Magnetic moments of Lu4Co3Ga16 (P4/mmm)

The starting structure is that of Ho4Co3Ga16 (P4/mmm), with Ho replaced by Lu.

Method
VASP relaxed the atoms and the lattice in PBE, with PBE PAW potentials (Co, Ga_d, Lu_3), a 520 eV cutoff, Gaussian smearing of 0.1 eV and 5×5×3 k-points along the computed cell's own vectors. The spins are collinear and spin–orbit coupling is left out, so no moment has an orbital part. An atom's moment is the part within a sphere round it, so the atoms' moments needn't add up to the cell's.

Computing times, on virtual CPUs of a shared server
Method | k-points | Work | Runs | Total CPU time
PBE (VASP) | 5×5×3 | 1 cell of 23 atoms, relaxed | 4 | 5.7 h
A total includes any relaxation, mostly from another method's geometry, and further runs for band edges, spin states, other properties or references, whose cells and meshes can differ.

The PBE formation energy is against the pure elements, each relaxed by the same method, and has no fitted corrections. In a test on known compounds, such values lay typically 0.05 eV per atom from measured enthalpies, and over 0.18 in one case of ten. It doesn't show whether the crystal is stable against other compounds.

Results
Property | Method and value
Net spin moment of the 23-atom cell | PBE gives 0.00 μB
Formation energy | PBE gives −0.469 eV/atom
Volume | PBE gives 17.11 Å³ per atom

In PBE the state given has no atom with a moment of 0.1 μB or more, and no gap or one of under 0.1 eV. Its spins started with sizes of 2.5 μB on Co. The crystal was first relaxed from a start with parallel spins, and two other patterns of signs were then tried at that geometry. Both ended with much the same moments as the first. An order that wasn't tried may lie lower. The relaxation kept the symmetry of the atoms and their starting spins. Any distortions of under 0.02 Å were then averaged out.

Structure
The crystal is tetragonal (P4/mmm). Its 23-atom cell in fractional coordinates:
a, b, c = 5.98, 5.98, 11.003 Å; α, β, γ = 90°, 90°, 90°
Co 0.5 0 0.5
Co 0 0.5 0.5
Co 0.5 0.5 0
Ga 0.5 0.5 0.2177
Ga 0.5 0.5 0.7823
Ga 0 0 0.1951
Ga 0 0 0.8049
Ga 0.7802 0.7802 0
Ga 0.2198 0.2198 0
Ga 0.7802 0.2198 0
Ga 0.2198 0.7802 0
Ga 0.75 0.75 0.383
Ga 0.25 0.25 0.383
Ga 0.75 0.25 0.617
Ga 0.25 0.75 0.617
Ga 0.25 0.25 0.617
Ga 0.75 0.75 0.617
Ga 0.75 0.25 0.383
Ga 0.25 0.75 0.383
Lu 0.5 0 0.195
Lu 0.5 0 0.805
Lu 0 0.5 0.805
Lu 0 0.5 0.195

Spin moments in μB, in the same order of atoms:
PBE: 0.00 0.00 0.00 0.00 0.00 0.00 0.00 0.00 0.00 0.00 0.00 0.00 0.00 0.00 0.00 0.00 0.00 0.00 0.00 0.00 0.00 0.00 0.00